Relaxed structures: PdSe2

In PdSe2, one Se atom in 16 was replaced by P, Br or Bi. All runs used one cell of 24 atoms, in which the atoms and the lattice relaxed.

PdSe2 (Pa-3), relaxed in rVV10:
{"group": "Pa-3", "cell": {"a": 6.336}, "sites": [["Pd", "4b", 0, 0, 0.5], ["Se", "8c", 0.1124, 0.1124, 0.1124]]}

P substituting for Se in PdSe2 (Pa-3), 1 in 16, relaxed in rVV10:
24
Lattice="0.0288 6.3224 6.3223 -0.0001 -6.2935 6.2932 6.3228 0.0291 6.3225" pbc="T T T"
Se 0.719 0.736 2.428
Pd 0.004 -3.143 3.15
Se 0.723 -3.853 5.599
Se 2.434 -0.713 5.58
Se 0.731 2.447 5.62
Se 3.849 0.702 6.995
Se 2.474 -2.416 8.741
Se 0.735 0.732 8.762
Se 2.481 3.898 8.762
Pd 0.028 -3.118 9.468
Pd 3.181 0.025 9.481
Se 3.879 -3.825 10.175
Se 5.616 -0.665 10.192
Se 3.912 2.457 10.188
Se 2.537 -0.61 11.977
Pd 3.172 -3.106 12.621
Pd 0.041 0.035 12.612
Pd 6.184 0.077 12.674
Pd 3.234 3.037 12.664
P 3.898 0.751 13.338
Se 5.644 3.911 13.348
Se 5.604 -2.399 13.352
Pd 3.224 0.087 15.624
Se 5.623 -0.644 16.493

Br substituting for Se in PdSe2 (Pa-3), 1 in 16, relaxed in rVV10:
{"group": "R3", "cell": {"a": 8.926, "c": 22.203}, "sites": [["Br", "3a", 0, 0, 0.6832], ["Pd", "3a", 0, 0, 0.0013], ["Pd", "3a", 0, 0, 0.4993], ["Pd", "9b", 0.01, 0.5043, 0.9983], ["Pd", "9b", 0.1666, 0.831, 0.8338], ["Se", "3a", 0, 0, 0.1918], ["Se", "3a", 0, 0, 0.3048], ["Se", "3a", 0, 0, 0.8271], ["Se", "9b", 0.0152, 0.7572, 0.5637], ["Se", "9b", 0.0169, 0.7564, 0.0647], ["Se", "9b", 0.0883, 0.408, 0.1013], ["Se", "9b", 0.0912, 0.4099, 0.6025]]}

Bi substituting for Se in PdSe2 (Pa-3), 1 in 16, relaxed in rVV10:
24
Lattice="-0.0442 6.3481 6.3473 0.0002 -6.3931 6.3926 6.349 -0.045 6.3474" pbc="T T T"
Se 0.709 0.697 2.48
Pd -0.021 3.175 3.175
Pd 3.133 -0.039 3.267
Se 0.676 2.417 5.642
Se 0.727 -3.932 5.66
Se 2.512 -0.686 5.707
Pd 3.158 -3.126 6.328
Pd 6.331 -0.034 6.349
Pd 0.071 -0.065 6.353
Pd 3.154 3.134 6.358
Se 3.925 0.727 7.119
Se 2.447 -2.521 8.809
Se 0.682 0.676 8.84
Se 2.419 3.878 8.808
Pd 3.164 -0.043 9.526
Se 3.874 -3.945 10.27
Se 5.614 -0.778 10.27
Se 3.85 2.435 10.252
Se 2.295 -0.902 11.882
Se 5.633 -2.533 13.437
Se 5.601 3.833 13.416
Bi 3.882 0.684 13.468
Pd 6.3 3.101 15.886
Se 5.57 -0.795 16.612
